Relaxed structures: Na3Sc3Ag6As4P2

One point defect at a time was put into Na3Sc3Ag6As4P2: As vacancy (next to 6 Ag and 3 Na); Ag-on-As antisite (next to 6 Ag and 3 Na); P vacancy. The perfect cell has 36 atoms. Its lattice was held, and the atoms relaxed.

A neutral As vacancy (next to 6 Ag and 3 Na) in Na3Sc3Ag6As4P2 (P321), 36-atom cell, spin-polarized, relaxed in PBE (VASP):
{"group": "P321", "cell": {"a": 6.906, "c": 17.095}, "sites": [["Ag", "6g", 0.0109, 0.2549, 0.8747], ["Ag", "6g", 0.0139, 0.2633, 0.3738], ["As", "1b", 0, 0, 0.5], ["As", "2c", 0, 0, 0.2492], ["As", "2d", "1/3", "2/3", 0.1333], ["As", "2d", "1/3", "2/3", 0.6404], ["Na", "3e", 0, 0.6054, 0], ["Na", "3f", 0, 0.5743, 0.5], ["P", "2d", "1/3", "2/3", 0.3515], ["P", "2d", "1/3", "2/3", 0.8592], ["Sc", "6g", 0.0003, 0.5898, 0.7519]]}

A neutral Ag-on-As antisite (next to 6 Ag and 3 Na) in Na3Sc3Ag6As4P2 (P321), 36-atom cell, spin-polarized, relaxed in PBE (VASP):
{"group": "P321", "cell": {"a": 6.906, "c": 17.095}, "sites": [["Ag", "1a", 0, 0, 0], ["Ag", "6g", 0.0121, 0.2596, 0.8695], ["Ag", "6g", 0.0135, 0.2646, 0.3755], ["As", "1b", 0, 0, 0.5], ["As", "2c", 0, 0, 0.2534], ["As", "2d", "1/3", "2/3", 0.1366], ["As", "2d", "1/3", "2/3", 0.6382], ["Na", "3e", 0, 0.5677, 0], ["Na", "3f", 0, 0.5756, 0.5], ["P", "2d", "1/3", "2/3", 0.3542], ["P", "2d", "1/3", "2/3", 0.8566], ["Sc", "6g", 0, 0.5912, 0.7491]]}

A neutral P vacancy in Na3Sc3Ag6As4P2 (P321), 36-atom cell, spin-polarized, relaxed in PBE (VASP):
{"group": "P3", "cell": {"a": 6.906, "c": 17.095}, "sites": [["Ag", "3d", 0.013, 0.2627, 0.8736], ["Ag", "3d", 0.0412, 0.295, 0.3711], ["Ag", "3d", 0.26, 0.0133, 0.6238], ["Ag", "3d", 0.262, 0.0111, 0.1249], ["As", "1a", 0, 0, 0.0008], ["As", "1a", 0, 0, 0.2513], ["As", "1a", 0, 0, 0.494], ["As", "1a", 0, 0, 0.7497], ["As", "1b", "1/3", "2/3", 0.1488], ["As", "1b", "1/3", "2/3", 0.6378], ["As", "1c", "2/3", "1/3", 0.3653], ["As", "1c", "2/3", "1/3", 0.8632], ["Na", "3d", 0.0006, 0.575, 0.0008], ["Na", "3d", 0.4253, 0.4211, 0.501], ["P", "1b", "1/3", "2/3", 0.8557], ["P", "1c", "2/3", "1/3", 0.146], ["P", "1c", "2/3", "1/3", 0.6461], ["Sc", "3d", 0.4093, 0.4092, 0.7497], ["Sc", "3d", 0.4102, 0.3983, 0.2507]]}
